Relaxed structures: AuCuSn2

In AuCuSn2, every Au atom was replaced by Ni, Pd or Ag. Each began in the structure of AuCuSn2, and the atoms and the lattice relaxed within its symmetry.

NiCuSn2 (P-3m1), relaxed in PBEsol (GPAW):
{"group": "P-3m1", "cell": {"a": 3.999, "c": 15.105}, "sites": [["Cu", "1a", 0, 0, 0], ["Cu", "2c", 0, 0, 0.1704], ["Ni", "1b", 0, 0, 0.5], ["Ni", "2c", 0, 0, 0.3362], ["Sn", "2d", "1/3", "2/3", 0.2596], ["Sn", "2d", "1/3", "2/3", 0.5813], ["Sn", "2d", "1/3", "2/3", 0.9157]]}

PdCuSn2 (P-3m1), relaxed in PBEsol (GPAW) (doubtful):
{"group": "P-3m1", "cell": {"a": 4.084, "c": 15.767}, "sites": [["Cu", "1a", 0, 0, 0], ["Cu", "2c", 0, 0, 0.1591], ["Pd", "1b", 0, 0, 0.5], ["Pd", "2c", 0, 0, 0.3255], ["Sn", "2d", "1/3", "2/3", 0.2405], ["Sn", "2d", "1/3", "2/3", 0.5867], ["Sn", "2d", "1/3", "2/3", 0.9202]]}

AgCuSn2 (P-3m1), relaxed in PBEsol (GPAW) (doubtful):
{"group": "P-3m1", "cell": {"a": 4.215, "c": 15.854}, "sites": [["Ag", "1b", 0, 0, 0.5], ["Ag", "2c", 0, 0, 0.3216], ["Cu", "1a", 0, 0, 0], ["Cu", "2c", 0, 0, 0.1551], ["Sn", "2d", "1/3", "2/3", 0.2285], ["Sn", "2d", "1/3", "2/3", 0.5884], ["Sn", "2d", "1/3", "2/3", 0.9222]]}

NiCuSn2 (P-3m1), held on the lattice of AuCuSn2, relaxed in PBEsol (GPAW):
{"group": "P-3m1", "cell": {"a": 4.226, "c": 15.836}, "sites": [["Cu", "1a", 0, 0, 0], ["Cu", "2c", 0, 0, 0.1743], ["Ni", "1b", 0, 0, 0.5], ["Ni", "2c", 0, 0, 0.3389], ["Sn", "2d", "1/3", "2/3", 0.2658], ["Sn", "2d", "1/3", "2/3", 0.5799], ["Sn", "2d", "1/3", "2/3", 0.916]]}
